Relaxed structures: InAlN2

In InAlN2, every In atom was replaced by Sc, Ga or Y. Each began in the structure of InAlN2, and the atoms and the lattice relaxed within its symmetry.

ScAlN2 (P3m1), relaxed in PBE (Quantum ESPRESSO):
{"group": "P3m1", "cell": {"a": 3.329, "c": 15.699}, "sites": [["Al", "1a", 0, 0, 0.1629], ["Al", "1a", 0, 0, 0.8294], ["Al", "1c", "2/3", "1/3", 0.6766], ["N", "1a", 0, 0, 0.2834], ["N", "1a", 0, 0, 0.6437], ["N", "1a", 0, 0, 0.9503], ["N", "1c", "2/3", "1/3", 0.1301], ["N", "1c", "2/3", "1/3", 0.4613], ["N", "1c", "2/3", "1/3", 0.7984], ["Sc", "1a", 0, 0, 0.5062], ["Sc", "1c", "2/3", "1/3", 0.3251], ["Sc", "1c", "2/3", "1/3", 0.9926]]}

YAlN2 (P3m1), relaxed in PBE (Quantum ESPRESSO):
{"group": "P3m1", "cell": {"a": 3.478, "c": 16.522}, "sites": [["Al", "1a", 0, 0, 0.1607], ["Al", "1a", 0, 0, 0.8266], ["Al", "1c", "2/3", "1/3", 0.6865], ["N", "1a", 0, 0, 0.2738], ["N", "1a", 0, 0, 0.6563], ["N", "1a", 0, 0, 0.9401], ["N", "1c", "2/3", "1/3", 0.1304], ["N", "1c", "2/3", "1/3", 0.4618], ["N", "1c", "2/3", "1/3", 0.8003], ["Y", "1a", 0, 0, 0.5141], ["Y", "1c", "2/3", "1/3", 0.3212], ["Y", "1c", "2/3", "1/3", 0.9881]]}

ScAlN2 (P3m1), held on the lattice of InAlN2, relaxed in PBE (Quantum ESPRESSO):
{"group": "P3m1", "cell": {"a": 3.339, "c": 16.442}, "sites": [["Al", "1a", 0, 0, 0.1641], ["Al", "1a", 0, 0, 0.8306], ["Al", "1c", "2/3", "1/3", 0.6779], ["N", "1a", 0, 0, 0.2819], ["N", "1a", 0, 0, 0.6426], ["N", "1a", 0, 0, 0.9487], ["N", "1c", "2/3", "1/3", 0.1288], ["N", "1c", "2/3", "1/3", 0.4605], ["N", "1c", "2/3", "1/3", 0.7969], ["Sc", "1a", 0, 0, 0.5076], ["Sc", "1c", "2/3", "1/3", 0.3268], ["Sc", "1c", "2/3", "1/3", 0.9938]]}
